Relaxed structures: RuSi

Films of RuSi with (110) faces were cut to different thicknesses. Each has the bulk's composition, and bare surfaces. The in-plane lattice was held at the bulk's, and all atoms relaxed.

The (110) surface of RuSi (Pm-3m), 12.5 Å film, relaxed in PBE (Quantum ESPRESSO):
12
Lattice="2.9354 0 0 0 4.1513 0 0 0 23.3817" pbc="T T F"
Si 1.468 0 6.468
Ru 0 2.076 6.604
Si 1.468 2.076 8.545
Ru 0 0 8.639
Si 1.468 0 10.66
Ru 0 2.076 10.66
Ru 0 0 12.722
Si 1.468 2.076 12.722
Ru 0 2.076 14.742
Si 1.468 0 14.837
Ru 0 0 16.778
Si 1.468 2.076 16.914

The (110) surface of RuSi (Pm-3m), 16.6 Å film, relaxed in PBE (Quantum ESPRESSO):
16
Lattice="2.9354 0 0 0 4.1513 0 0 0 27.5344" pbc="T T F"
Si 1.468 0 6.458
Ru 0 2.076 6.596
Si 1.468 2.076 8.538
Ru 0 0 8.634
Si 1.468 0 10.652
Ru 0 2.076 10.673
Ru 0 0 12.741
Si 1.468 2.076 12.721
Si 1.468 0 14.813
Ru 0 2.076 14.794
Ru 0 0 16.862
Si 1.468 2.076 16.883
Ru 0 2.076 18.9
Si 1.468 0 18.996
Ru 0 0 20.939
Si 1.468 2.076 21.076
